Relaxed structures: InGaPAs

In InGaPAs, every P atom was replaced by N or Sb. Each began in the structure of InGaPAs, and the atoms and the lattice relaxed within its symmetry.

InGaPAs (P3m1), relaxed in BEEF-vdW (VASP):
{"group": "P3m1", "cell": {"a": 4.144, "c": 20.589}, "sites": [["As", "1b", "1/3", "2/3", 0.4562], ["As", "1c", "2/3", "1/3", 0.2936], ["As", "1c", "2/3", "1/3", 0.6178], ["Ga", "1b", "1/3", "2/3", 0.0011], ["Ga", "1b", "1/3", "2/3", 0.3336], ["Ga", "1c", "2/3", "1/3", 0.4962], ["In", "1b", "1/3", "2/3", 0.6694], ["In", "1c", "2/3", "1/3", 0.1625], ["In", "1c", "2/3", "1/3", 0.8395], ["P", "1b", "1/3", "2/3", 0.1179], ["P", "1b", "1/3", "2/3", 0.7946], ["P", "1c", "2/3", "1/3", 0.9657]]}

InGaPAs (P3m1), relaxed in HISS (our DFT code):
{"group": "P3m1", "cell": {"a": 4.053, "c": 20.096}, "sites": [["As", "1b", "1/3", "2/3", 0.4564], ["As", "1c", "2/3", "1/3", 0.2944], ["As", "1c", "2/3", "1/3", 0.6174], ["Ga", "1b", "1/3", "2/3", 0.0013], ["Ga", "1b", "1/3", "2/3", 0.3341], ["Ga", "1c", "2/3", "1/3", 0.496], ["In", "1b", "1/3", "2/3", 0.6679], ["In", "1c", "2/3", "1/3", 0.1636], ["In", "1c", "2/3", "1/3", 0.8387], ["P", "1b", "1/3", "2/3", 0.1188], ["P", "1b", "1/3", "2/3", 0.7937], ["P", "1c", "2/3", "1/3", 0.9655]]}

InGaPAs (P3m1), relaxed in optB88-vdW (CP2K):
{"group": "P3m1", "cell": {"a": 4.143, "c": 20.58}, "sites": [["As", "1b", "1/3", "2/3", 0.456], ["As", "1c", "2/3", "1/3", 0.2937], ["As", "1c", "2/3", "1/3", 0.6175], ["Ga", "1b", "1/3", "2/3", 0.0013], ["Ga", "1b", "1/3", "2/3", 0.3335], ["Ga", "1c", "2/3", "1/3", 0.4959], ["In", "1b", "1/3", "2/3", 0.669], ["In", "1c", "2/3", "1/3", 0.163], ["In", "1c", "2/3", "1/3", 0.8395], ["P", "1b", "1/3", "2/3", 0.1183], ["P", "1b", "1/3", "2/3", 0.7944], ["P", "1c", "2/3", "1/3", 0.9658]]}

InGaNAs (P3m1), unstable to distortion according to a learned potential, relaxed in r2SCAN (our DFT code):
{"group": "P3m1", "cell": {"a": 3.767, "c": 18.55}, "sites": [["As", "1b", "1/3", "2/3", 0.453], ["As", "1c", "2/3", "1/3", 0.2704], ["As", "1c", "2/3", "1/3", 0.6341], ["Ga", "1b", "1/3", "2/3", 0.3203], ["Ga", "1b", "1/3", "2/3", 0.9943], ["Ga", "1c", "2/3", "1/3", 0.5032], ["In", "1b", "1/3", "2/3", 0.7047], ["In", "1c", "2/3", "1/3", 0.1259], ["In", "1c", "2/3", "1/3", 0.8535], ["N", "1b", "1/3", "2/3", 0.0976], ["N", "1b", "1/3", "2/3", 0.8203], ["N", "1c", "2/3", "1/3", 0.9706]]}

InGaNAs (P3m1), unstable to distortion according to a learned potential, relaxed in PBEsol (our DFT code):
{"group": "P3m1", "cell": {"a": 3.752, "c": 18.547}, "sites": [["As", "1b", "1/3", "2/3", 0.4526], ["As", "1c", "2/3", "1/3", 0.2697], ["As", "1c", "2/3", "1/3", 0.6342], ["Ga", "1b", "1/3", "2/3", 0.3203], ["Ga", "1b", "1/3", "2/3", 0.9939], ["Ga", "1c", "2/3", "1/3", 0.5036], ["In", "1b", "1/3", "2/3", 0.7055], ["In", "1c", "2/3", "1/3", 0.1257], ["In", "1c", "2/3", "1/3", 0.8536], ["N", "1b", "1/3", "2/3", 0.0975], ["N", "1b", "1/3", "2/3", 0.8207], ["N", "1c", "2/3", "1/3", 0.9707]]}

InGaNAs (P3m1), unstable to distortion according to a learned potential, relaxed in BEEF-vdW (VASP):
{"group": "P3m1", "cell": {"a": 3.833, "c": 18.94}, "sites": [["As", "1b", "1/3", "2/3", 0.4531], ["As", "1c", "2/3", "1/3", 0.2706], ["As", "1c", "2/3", "1/3", 0.6343], ["Ga", "1b", "1/3", "2/3", 0.3204], ["Ga", "1b", "1/3", "2/3", 0.9945], ["Ga", "1c", "2/3", "1/3", 0.5033], ["In", "1b", "1/3", "2/3", 0.7049], ["In", "1c", "2/3", "1/3", 0.1264], ["In", "1c", "2/3", "1/3", 0.8535], ["N", "1b", "1/3", "2/3", 0.0975], ["N", "1b", "1/3", "2/3", 0.8196], ["N", "1c", "2/3", "1/3", 0.9699]]}

InGaNAs (P3m1), unstable to distortion according to a learned potential, relaxed in optB88-vdW (CP2K):
{"group": "P3m1", "cell": {"a": 3.828, "c": 18.911}, "sites": [["As", "1b", "1/3", "2/3", 0.4528], ["As", "1c", "2/3", "1/3", 0.2701], ["As", "1c", "2/3", "1/3", 0.6343], ["Ga", "1b", "1/3", "2/3", 0.32], ["Ga", "1b", "1/3", "2/3", 0.9943], ["Ga", "1c", "2/3", "1/3", 0.503], ["In", "1b", "1/3", "2/3", 0.7051], ["In", "1c", "2/3", "1/3", 0.1263], ["In", "1c", "2/3", "1/3", 0.8537], ["N", "1b", "1/3", "2/3", 0.0976], ["N", "1b", "1/3", "2/3", 0.8203], ["N", "1c", "2/3", "1/3", 0.9706]]}

InGaSbAs (P3m1), relaxed in r2SCAN (our DFT code):
{"group": "P3m1", "cell": {"a": 4.312, "c": 21.467}, "sites": [["As", "1b", "1/3", "2/3", 0.4569], ["As", "1c", "2/3", "1/3", 0.3075], ["As", "1c", "2/3", "1/3", 0.6058], ["Ga", "1b", "1/3", "2/3", 0.0069], ["Ga", "1b", "1/3", "2/3", 0.3413], ["Ga", "1c", "2/3", "1/3", 0.4903], ["In", "1b", "1/3", "2/3", 0.6472], ["In", "1c", "2/3", "1/3", 0.1847], ["In", "1c", "2/3", "1/3", 0.8331], ["Sb", "1b", "1/3", "2/3", 0.1301], ["Sb", "1b", "1/3", "2/3", 0.7792], ["Sb", "1c", "2/3", "1/3", 0.9648]]}

InGaSbAs (P3m1), relaxed in PBEsol (our DFT code):
{"group": "P3m1", "cell": {"a": 4.294, "c": 21.373}, "sites": [["As", "1b", "1/3", "2/3", 0.4571], ["As", "1c", "2/3", "1/3", 0.3077], ["As", "1c", "2/3", "1/3", 0.6059], ["Ga", "1b", "1/3", "2/3", 0.0068], ["Ga", "1b", "1/3", "2/3", 0.3411], ["Ga", "1c", "2/3", "1/3", 0.4901], ["In", "1b", "1/3", "2/3", 0.6473], ["In", "1c", "2/3", "1/3", 0.1848], ["In", "1c", "2/3", "1/3", 0.8332], ["Sb", "1b", "1/3", "2/3", 0.1301], ["Sb", "1b", "1/3", "2/3", 0.7792], ["Sb", "1c", "2/3", "1/3", 0.9647]]}

InGaSbAs (P3m1), relaxed in optB88-vdW (CP2K):
{"group": "P3m1", "cell": {"a": 4.394, "c": 21.852}, "sites": [["As", "1b", "1/3", "2/3", 0.4566], ["As", "1c", "2/3", "1/3", 0.3072], ["As", "1c", "2/3", "1/3", 0.6061], ["Ga", "1b", "1/3", "2/3", 0.007], ["Ga", "1b", "1/3", "2/3", 0.3404], ["Ga", "1c", "2/3", "1/3", 0.49], ["In", "1b", "1/3", "2/3", 0.6477], ["In", "1c", "2/3", "1/3", 0.1846], ["In", "1c", "2/3", "1/3", 0.8332], ["Sb", "1b", "1/3", "2/3", 0.1305], ["Sb", "1b", "1/3", "2/3", 0.7798], ["Sb", "1c", "2/3", "1/3", 0.9649]]}
